Crystal record: Zn3Al3AsP2S3 (Cm)

This crystal was derived from ZnAlAsS (R3m) by replacing 66.7% of the As by P in an ordered pattern.

Structure relaxed by PBEsol in the program VASP. Also run on that structure: the hybrid HSE06 (VASP). Relaxed separately: the machine-learned potential PET-OMat-S.

Computing times, on virtual CPUs of a shared Intel Xeon server
Method | k-points | One run
PBEsol (VASP) | 4×5×5 | 2.8 min on 1 CPU
mTASK (VASP) | 4×5×5 | 5.9 min on 4 CPUs
HSE06 (VASP) | 2×3×3 | 3.7 min on 8 CPUs
PET-OMat-S | n/a | under 1 s on 1 CPU
One run is the wall time to compute the 12-atom cell from scratch, at fixed geometry with those k-points, plus any analysis of its bands, orbitals and charges, which differs between methods.

The formation energy's elemental references include orthorhombic P and the S8 molecule.

The crystal is monoclinic (Cm). Its primitive cell in POSCAR format:
Zn3Al3AsP2S3
1.0
0 2.2299 -6.2648
5.7946 -3.3454 -0.0002
-5.7946 -3.3454 -0.0002
Al S Zn P As
3 3 3 2 1
Direct
0.4955 0.5063 0.4976
0.4948 0.8246 0.1579
0.4955 0.1643 0.8396
0.1271 0.3771 0.374
0.1268 0.7093 0.0427
0.1271 0.0407 0.7104
0.9914 0.9972 0.9978
0.0031 0.3338 0.6671
0.9914 0.6644 0.3306
0.6196 0.8726 0.8734
0.6196 0.5401 0.2059
0.6205 0.2071 0.5404

Al has 1 As at 2.41, 2 P at 2.34 and 1 S at 2.31 Å.

Band gap (eV): PBEsol gives 1.70, HSE06 gives 2.83
Formation energy (eV/atom): PBEsol gives −0.675, PET-OMat-S gives −0.705
Volume per atom (Å³): PBEsol gives 20.24, PET-OMat-S gives 20.98
Mean static permittivity: PBEsol gives 10.2
Bulk modulus (GPa): PBEsol gives 78, PET-OMat-S gives 71
Harmonic-mean electron mass (m_e): PBEsol gives 0.190

In PBEsol the gap is direct in this ordered cell; the valence edge is mainly P p and As p; the conduction edge is mainly Zn s and S s.

At 0 K, PBEsol finds no imaginary vibration at the zone centre.